Relaxed structures: ScCuO2

In ScCuO2, one Sc atom in 7 was replaced by Nb, Mo or Ta. All runs used one cell of 28 atoms, in which the atoms and the lattice relaxed.

Nb substituting for Sc in ScCuO2 (R-3m), 1 in 7, spin-polarized, relaxed in r2SCAN (VASP):
{"group": "R-3", "cell": {"a": 8.533, "c": 17.139}, "sites": [["Cu", "3a", 0, 0, 0], ["Cu", "18f", 0.0477, 0.2389, 0.667], ["Nb", "3b", 0, 0, 0.5], ["O", "6c", 0, 0, 0.1069], ["O", "18f", 0.0471, 0.2377, 0.7739], ["O", "18f", 0.048, 0.2395, 0.5602], ["Sc", "18f", 0.0469, 0.2373, 0.1666]]}

Nb substituting for Sc in ScCuO2 (R-3m), 1 in 7, spin-polarized, relaxed in PBEsol (VASP):
{"group": "R-3", "cell": {"a": 8.465, "c": 17.067}, "sites": [["Cu", "3a", 0, 0, 0], ["Cu", "18f", 0.0465, 0.2371, 0.6675], ["Nb", "3b", 0, 0, 0.5], ["O", "6c", 0, 0, 0.1067], ["O", "18f", 0.0472, 0.2363, 0.5607], ["O", "18f", 0.0472, 0.2376, 0.7742], ["Sc", "18f", 0.0473, 0.2377, 0.1664]]}

Mo substituting for Sc in ScCuO2 (R-3m), 1 in 7, spin-polarized, relaxed in r2SCAN (VASP):
{"group": "R-3", "cell": {"a": 8.517, "c": 17.143}, "sites": [["Cu", "3a", 0, 0, 0], ["Cu", "18f", 0.0462, 0.2351, 0.6671], ["Mo", "3b", 0, 0, 0.5], ["O", "6c", 0, 0, 0.1067], ["O", "18f", 0.0473, 0.2375, 0.7739], ["O", "18f", 0.0475, 0.2391, 0.5604], ["Sc", "18f", 0.0478, 0.2383, 0.1663]]}

Mo substituting for Sc in ScCuO2 (R-3m), 1 in 7, spin-polarized, relaxed in PBEsol (VASP):
{"group": "R-3", "cell": {"a": 8.448, "c": 17.06}, "sites": [["Cu", "3a", 0, 0, 0], ["Cu", "18f", 0.0452, 0.2329, 0.6675], ["Mo", "3b", 0, 0, 0.5], ["O", "6c", 0, 0, 0.1065], ["O", "18f", 0.0468, 0.2371, 0.5609], ["O", "18f", 0.0472, 0.2372, 0.7742], ["Sc", "18f", 0.0483, 0.239, 0.166]]}

Ta substituting for Sc in ScCuO2 (R-3m), 1 in 7, spin-polarized, relaxed in r2SCAN (VASP):
{"group": "R-3", "cell": {"a": 8.52, "c": 17.141}, "sites": [["Cu", "3b", 0, 0, 0.5], ["Cu", "18f", 0.0462, 0.8093, 0.167], ["O", "6c", 0, 0, 0.3931], ["O", "18f", 0.0468, 0.8148, 0.0594], ["O", "18f", 0.0476, 0.8091, 0.274], ["Sc", "18f", 0.0461, 0.8099, 0.667], ["Ta", "3a", 0, 0, 0]]}

Ta substituting for Sc in ScCuO2 (R-3m), 1 in 7, spin-polarized, relaxed in PBEsol (VASP):
{"group": "R-3", "cell": {"a": 8.427, "c": 17.151}, "sites": [["Cu", "3b", 0, 0, 0.5], ["Cu", "18f", 0.0453, 0.8069, 0.1679], ["O", "6c", 0, 0, 0.3935], ["O", "18f", 0.0457, 0.8174, 0.061], ["O", "18f", 0.0478, 0.8092, 0.2745], ["Sc", "18f", 0.0469, 0.81, 0.6667], ["Ta", "3a", 0, 0, 0]]}
